Relaxed structures: SrLaPSe

Biaxial strain was applied to SrLaPSe in the (0001) plane. Positive strain is tensile. The atoms and the rest of the lattice relaxed, so that the only stress is the imposed one.

SrLaPSe (R3m), relaxed in MS2 (GPAW):
{"group": "R3m", "cell": {"a": 4.349, "c": 21.468}, "sites": [["La", "3a", 0, 0, 0.5105], ["P", "3a", 0, 0, 0.2478], ["Se", "3a", 0, 0, 0.7564], ["Sr", "3a", 0, 0, 0.0002]]}

SrLaPSe (R3m), relaxed in vdW-DF2 (SIESTA):
{"group": "R3m", "cell": {"a": 4.454, "c": 22.014}, "sites": [["La", "3a", 0, 0, 0.4889], ["P", "3a", 0, 0, 0.7516], ["Se", "3a", 0, 0, 0.2446], ["Sr", "3a", 0, 0, 0]]}

SrLaPSe (R3m), -0.8% biaxial strain in the (0001) plane, relaxed in r2SCAN (our DFT code):
{"group": "R3m", "cell": {"a": 4.328, "c": 21.668}, "sites": [["La", "3a", 0, 0, 0.5104], ["P", "3a", 0, 0, 0.2482], ["Se", "3a", 0, 0, 0.7561], ["Sr", "3a", 0, 0, 0.0002]]}

SrLaPSe (R3m), -0.8% biaxial strain in the (0001) plane, relaxed in PBEsol (our DFT code):
{"group": "R3m", "cell": {"a": 4.273, "c": 21.357}, "sites": [["La", "3a", 0, 0, 0.4899], ["P", "3a", 0, 0, 0.7518], ["Se", "3a", 0, 0, 0.2437], ["Sr", "3a", 0, 0, 0.9996]]}

SrLaPSe (R3m), -0.8% biaxial strain in the (0001) plane, relaxed in MS2 (GPAW):
{"group": "R3m", "cell": {"a": 4.314, "c": 21.607}, "sites": [["La", "3a", 0, 0, 0.5105], ["P", "3a", 0, 0, 0.248], ["Se", "3a", 0, 0, 0.7563], ["Sr", "3a", 0, 0, 0.0001]]}

SrLaPSe (R3m), -0.8% biaxial strain in the (0001) plane, relaxed in vdW-DF2 (SIESTA):
{"group": "R3m", "cell": {"a": 4.418, "c": 22.143}, "sites": [["La", "3a", 0, 0, 0.4889], ["P", "3a", 0, 0, 0.7514], ["Se", "3a", 0, 0, 0.2447], ["Sr", "3a", 0, 0, 0]]}

SrLaPSe (R3m), +0.8% biaxial strain in the (0001) plane, relaxed in r2SCAN (our DFT code):
{"group": "R3m", "cell": {"a": 4.398, "c": 21.396}, "sites": [["La", "3a", 0, 0, 0.4895], ["P", "3a", 0, 0, 0.7522], ["Se", "3a", 0, 0, 0.2437], ["Sr", "3a", 0, 0, 0.9997]]}

SrLaPSe (R3m), +0.8% biaxial strain in the (0001) plane, relaxed in PBEsol (our DFT code):
{"group": "R3m", "cell": {"a": 4.341, "c": 21.062}, "sites": [["La", "3a", 0, 0, 0.5101], ["P", "3a", 0, 0, 0.2477], ["Se", "3a", 0, 0, 0.7565], ["Sr", "3a", 0, 0, 0.0005]]}

SrLaPSe (R3m), +0.8% biaxial strain in the (0001) plane, relaxed in MS2 (GPAW):
{"group": "R3m", "cell": {"a": 4.384, "c": 21.329}, "sites": [["La", "3a", 0, 0, 0.5106], ["P", "3a", 0, 0, 0.2476], ["Se", "3a", 0, 0, 0.7565], ["Sr", "3a", 0, 0, 0.0002]]}

SrLaPSe (R3m), +0.8% biaxial strain in the (0001) plane, relaxed in vdW-DF2 (SIESTA):
{"group": "R3m", "cell": {"a": 4.489, "c": 21.884}, "sites": [["La", "3a", 0, 0, 0.5111], ["P", "3a", 0, 0, 0.2482], ["Se", "3a", 0, 0, 0.7555], ["Sr", "3a", 0, 0, 0.0001]]}

SrLaPSe (R3m), +1.6% biaxial strain in the (0001) plane, relaxed in r2SCAN (our DFT code):
{"group": "R3m", "cell": {"a": 4.433, "c": 21.259}, "sites": [["La", "3a", 0, 0, 0.5105], ["P", "3a", 0, 0, 0.2476], ["Se", "3a", 0, 0, 0.7564], ["Sr", "3a", 0, 0, 0.0004]]}

SrLaPSe (R3m), +1.6% biaxial strain in the (0001) plane, relaxed in PBEsol (our DFT code):
{"group": "R3m", "cell": {"a": 4.376, "c": 20.913}, "sites": [["La", "3a", 0, 0, 0.5102], ["P", "3a", 0, 0, 0.2475], ["Se", "3a", 0, 0, 0.7566], ["Sr", "3a", 0, 0, 0.0006]]}

SrLaPSe (R3m), +1.6% biaxial strain in the (0001) plane, relaxed in vdW-DF2 (SIESTA):
{"group": "R3m", "cell": {"a": 4.525, "c": 21.755}, "sites": [["La", "3a", 0, 0, 0.4888], ["P", "3a", 0, 0, 0.752], ["Se", "3a", 0, 0, 0.2444], ["Sr", "3a", 0, 0, 0.9999]]}

SrLaPSe (R3m), +1.6% biaxial strain in the (0001) plane, other dimensions held, relaxed in r2SCAN (our DFT code):
{"group": "R3m", "cell": {"a": 4.433, "c": 21.532}, "sites": [["La", "3a", 0, 0, 0.5107], ["P", "3a", 0, 0, 0.2475], ["Se", "3a", 0, 0, 0.7565], ["Sr", "3a", 0, 0, 0.0002]]}

SrLaPSe (R3m), +1.6% biaxial strain in the (0001) plane, other dimensions held, relaxed in PBEsol (our DFT code):
{"group": "R3m", "cell": {"a": 4.376, "c": 21.21}, "sites": [["La", "3a", 0, 0, 0.5103], ["P", "3a", 0, 0, 0.2474], ["Se", "3a", 0, 0, 0.7568], ["Sr", "3a", 0, 0, 0.0004]]}

SrLaPSe (R3m), +1.6% biaxial strain in the (0001) plane, other dimensions held, relaxed in MS2 (GPAW):
{"group": "R3m", "cell": {"a": 4.419, "c": 21.468}, "sites": [["La", "3a", 0, 0, 0.5107], ["P", "3a", 0, 0, 0.2473], ["Se", "3a", 0, 0, 0.7567], ["Sr", "3a", 0, 0, 0.0001]]}

SrLaPSe (R3m), +1.6% biaxial strain in the (0001) plane, other dimensions held, relaxed in vdW-DF2 (SIESTA):
{"group": "R3m", "cell": {"a": 4.525, "c": 22.014}, "sites": [["La", "3a", 0, 0, 0.4887], ["P", "3a", 0, 0, 0.7521], ["Se", "3a", 0, 0, 0.2443], ["Sr", "3a", 0, 0, 0]]}
